Computed properties of Ge4SnS3Se2 (Imm2)

Ge4SnS3Se2 was modelled from Pb4SnS3Se2 (Imm2; itself made from PbS by substitution) by replacing Pb by Ge.

PBEsol: plane-wave DFT, gave the structure
PET-OMAD-S: machine-learned potential, relaxed for itself
r2SCAN: meta-GGA DFT, relaxed for itself

Computing times, on virtual CPUs of a shared AMD EPYC server
Method | k-points | One run
PBEsol | 9×9×9 | 3.3 min on 1 CPU
r2SCAN | 9×9×9 | 88 s on 2 CPUs
HSE06 | 9×9×9 | 2 min on 16 CPUs
HISS | 9×9×9 | 1.9 min on 16 CPUs
PET-OMAD-S | n/a | under 1 s on 1 CPU
One run is the wall time to compute the 10-atom cell from scratch, at fixed geometry with those k-points, plus any analysis of its bands, orbitals and charges, which differs between methods.

A machine-learned potential finds that this structure, once disturbed, distorts and gains at least 10 meV per atom. The formation energy's elemental references include the S8 molecule.

Band gap (eV): PBEsol gives 0.00, r2SCAN gives 0.18
Formation energy (eV/atom): PBEsol gives −0.286, PET-OMAD-S gives −0.288, r2SCAN gives −0.205
Volume per atom (Å³): PBEsol gives 21.36, PET-OMAD-S gives 21.45, r2SCAN gives 22.98
Highest TO phonon at Γ (cm⁻¹): PBEsol gives 251, PET-OMAD-S gives 257, r2SCAN gives 285

It has no band gap in PBEsol.

The polar vibrations of monochalcogenides of Ge, Sn or Pb are sensitive to the pseudopotential, the basis and, with a narrow gap or none, the k-mesh. Under one functional, two programs can differ on them by tens of cm⁻¹, and even on whether the cell is stable, so a difference between methods needn't come from the functional. At 0 K, PBEsol finds it unstable, with imaginary vibration at the zone centre (down to 66i cm⁻¹).

The crystal is orthorhombic (Imm2). Its primitive cell in JSON:
{"lattice_angstrom": [[0.0, 0.0, 3.86], [-5.5346, 0.0, 0.0], [2.7673, -9.9962, -1.93]], "species": ["S", "S", "S", "Se", "Se", "Sn", "Ge", "Ge", "Ge", "Ge"], "fractional": [[0.6094, 0.1094, 0.2188], [0.2118, 0.7118, 0.4236], [0.4061, 0.9061, 0.8123], [0.9976, 0.4976, 0.9952], [0.8026, 0.3026, 0.6052], [0.6005, 0.6005, 0.201], [0.9886, 0.9886, 0.9772], [0.1939, 0.1939, 0.3877], [0.7953, 0.7953, 0.5905], [0.3942, 0.3942, 0.7883]]}